Relaxed structures: MoP2

A uniaxial stress strained MoP2 along [010]. Positive strain is tensile. The atoms and the rest of the lattice relaxed, so that the only stress is the imposed one.

MoP2 (C2/m), -2% uniaxial strain along [010], relaxed in PBEsol (VASP):
{"group": "C2/m", "cell": {"a": 8.459, "b": 3.064, "c": 7.483, "beta": 119.13}, "sites": [["Mo", "4i", 0.1575, 0, 0.2062], ["P", "4i", 0.1039, 0.5, 0.9026], ["P", "4i", 0.1387, 0, 0.5243]]}

MoP2 (C2/m), -1% uniaxial strain along [010], relaxed in PBEsol (VASP):
{"group": "C2/m", "cell": {"a": 8.451, "b": 3.096, "c": 7.467, "beta": 119.16}, "sites": [["Mo", "4i", 0.1576, 0, 0.2061], ["P", "4i", 0.1033, 0.5, 0.9023], ["P", "4i", 0.1391, 0, 0.5247]]}

MoP2 (C2/m), +1% uniaxial strain along [010], relaxed in PBEsol (VASP):
{"group": "C2/m", "cell": {"a": 8.436, "b": 3.158, "c": 7.434, "beta": 119.23}, "sites": [["Mo", "4i", 0.1577, 0, 0.2058], ["P", "4i", 0.1021, 0.5, 0.9016], ["P", "4i", 0.1398, 0, 0.5255]]}

MoP2 (C2/m), +2% uniaxial strain along [010], relaxed in PBEsol (VASP):
{"group": "C2/m", "cell": {"a": 8.43, "b": 3.19, "c": 7.416, "beta": 119.26}, "sites": [["Mo", "4i", 0.1578, 0, 0.2056], ["P", "4i", 0.1015, 0.5, 0.9012], ["P", "4i", 0.1402, 0, 0.5259]]}

MoP2 (C2/m), +2% uniaxial strain along [010], other dimensions held, relaxed in PBEsol (VASP):
{"group": "C2/m", "cell": {"a": 8.443, "b": 3.19, "c": 7.451, "beta": 119.21}, "sites": [["Mo", "4i", 0.1577, 0, 0.2057], ["P", "4i", 0.1016, 0.5, 0.9016], ["P", "4i", 0.1403, 0, 0.526]]}
